Relaxed structures: Y2ScZr3N6

Films of Y2ScZr3N6 with (010) faces were cut to different thicknesses. Each has the bulk's composition, and bare surfaces. Indices refer to the conventional cell of the ordered crystal (C2/m). On the hexagonal axes of the simpler crystal in which Sc and Y aren't told apart, (010) is of the type {11-20}. The in-plane lattice was held at the bulk's, and all atoms relaxed.

The (010) surface of Y2ScZr3N6 (C2/m), 4.9 Å film, relaxed in r2SCAN:
12
Lattice="5.7367 0 0 -1.8862 5.3795 0 0 0 16.2676" pbc="T T F"
Y 0 0 6.459
Zr 1.925 2.69 6.634
N 3.708 1.415 6.662
N 0.142 3.964 6.662
Zr 2.868 0 8.134
N 0.966 1.326 8.134
Sc -0.943 2.69 8.134
N 2.885 4.053 8.134
N 3.708 1.415 9.605
Zr 1.925 2.69 9.633
N 0.142 3.964 9.605
Y 0 0 9.808

The (010) surface of Y2ScZr3N6 (C2/m), 4.9 Å film, relaxed in PBEsol:
12
Lattice="5.695 -0.0001 0 -1.8726 5.3385 0 0 0 16.2676" pbc="T T F"
Y 0 0 6.465
Zr 1.911 2.669 6.638
N 3.686 1.403 6.664
N 0.136 3.935 6.664
Zr 2.847 0 8.134
N 0.969 1.335 8.134
Sc -0.936 2.669 8.134
N 2.854 4.004 8.134
N 3.686 1.403 9.604
Zr 1.911 2.669 9.629
N 0.136 3.935 9.604
Y 0 0 9.803

The (010) surface of Y2ScZr3N6 (C2/m), 9.8 Å film, relaxed in r2SCAN:
24
Lattice="5.7367 0 0 -1.8862 5.3795 0 0 0 21.1677" pbc="T T F"
Y 0 0 6.338
N 3.744 1.402 6.675
Zr 1.925 2.69 6.652
N 0.106 3.978 6.675
Zr 2.868 0 8.018
N 1 1.381 8.045
Sc -0.943 2.69 8.032
N 2.85 3.998 8.045
Y 0 0 9.736
N 3.742 1.337 9.756
Zr 1.925 2.69 9.801
N 0.108 4.042 9.756
Zr 2.868 0 11.367
N 1.051 1.353 11.412
Y -0.943 2.69 11.432
N 2.799 4.027 11.412
Sc 0 0 13.136
N 3.794 1.308 13.123
Zr 1.925 2.69 13.15
N 0.057 4.071 13.123
Zr 2.868 0 14.515
N 1.049 1.288 14.493
N 2.801 4.092 14.493
Y -0.943 2.69 14.83

The (010) surface of Y2ScZr3N6 (C2/m), 9.8 Å film, relaxed in PBEsol:
24
Lattice="5.695 -0.0001 0 -1.8726 5.3385 0 0 0 21.1677" pbc="T T F"
Y 0 0 6.423
N 3.715 1.395 6.683
Zr 1.911 2.669 6.693
N 0.108 3.944 6.683
Zr 2.847 0 8.059
N 0.986 1.366 8.066
Sc -0.936 2.669 8.068
N 2.836 3.972 8.066
N 3.719 1.329 9.75
N 0.103 4.01 9.75
Y 0 0 9.75
Zr 1.911 2.669 9.797
Zr 2.847 0 11.37
N 1.04 1.341 11.418
Y -0.936 2.669 11.417
N 2.783 3.998 11.418
Sc 0 0 13.099
N 3.773 1.303 13.102
Zr 1.911 2.669 13.109
N 0.05 4.035 13.102
Zr 2.847 0 14.474
N 1.044 1.274 14.484
N 2.778 4.064 14.484
Y -0.936 2.669 14.744

The (010) surface of Y2ScZr3N6 (C2/m), 14.7 Å film, relaxed in r2SCAN:
36
Lattice="5.7367 0 0 -1.8862 5.3795 0 0 0 26.0677" pbc="T T F"
Y 0 0 6.327
Zr 1.925 2.69 6.634
N 3.745 1.4 6.661
N 0.106 3.979 6.661
Zr 2.868 0 7.996
N 0.997 1.378 8.022
Sc -0.943 2.69 8.001
N 2.853 4.001 8.022
Y 0 0 9.714
N 3.741 1.334 9.746
N 0.109 4.045 9.746
Zr 1.925 2.69 9.761
Zr 2.868 0 11.376
N 1.034 1.343 11.431
Y -0.943 2.69 11.375
N 2.816 4.036 11.431
Sc 0 0 13.034
N 3.774 1.276 13.034
Zr 1.925 2.69 13.034
N 0.077 4.104 13.034
N 1.034 1.343 14.636
N 2.816 4.036 14.636
Zr 2.868 0 14.691
Y -0.943 2.69 14.693
N 3.741 1.334 16.321
Zr 1.925 2.69 16.306
N 0.109 4.045 16.321
Y 0 0 16.353
N 0.997 1.378 18.046
N 2.853 4.001 18.046
Zr 2.868 0 18.072
Sc -0.943 2.69 18.066
N 3.745 1.4 19.407
Zr 1.925 2.69 19.434
N 0.106 3.979 19.407
Y 0 0 19.74

The (010) surface of Y2ScZr3N6 (C2/m), 14.7 Å film, relaxed in PBEsol:
36
Lattice="5.695 -0.0001 0 -1.8726 5.3385 0 0 0 26.0677" pbc="T T F"
Y 0 0 6.446
N 3.715 1.394 6.68
Zr 1.911 2.669 6.706
N 0.107 3.945 6.68
Zr 2.847 0 8.053
N 0.982 1.364 8.062
Sc -0.936 2.669 8.056
N 2.841 3.974 8.062
Y 0 0 9.75
N 3.718 1.324 9.764
Zr 1.911 2.669 9.786
N 0.104 4.015 9.764
Zr 2.847 0 11.387
N 1.025 1.332 11.448
Y -0.936 2.669 11.387
N 2.797 4.006 11.448
Sc 0 0 13.034
N 3.747 1.266 13.034
Zr 1.911 2.669 13.034
N 0.075 4.072 13.034
N 1.025 1.332 14.62
N 2.797 4.006 14.62
Zr 2.847 0 14.681
Y -0.936 2.669 14.681
Y 0 0 16.318
N 3.718 1.324 16.304
Zr 1.911 2.669 16.282
N 0.104 4.015 16.304
Zr 2.847 0 18.015
N 0.982 1.364 18.006
Sc -0.936 2.669 18.012
N 2.841 3.974 18.006
N 3.715 1.394 19.388
Zr 1.911 2.669 19.362
N 0.107 3.945 19.388
Y 0 0 19.622
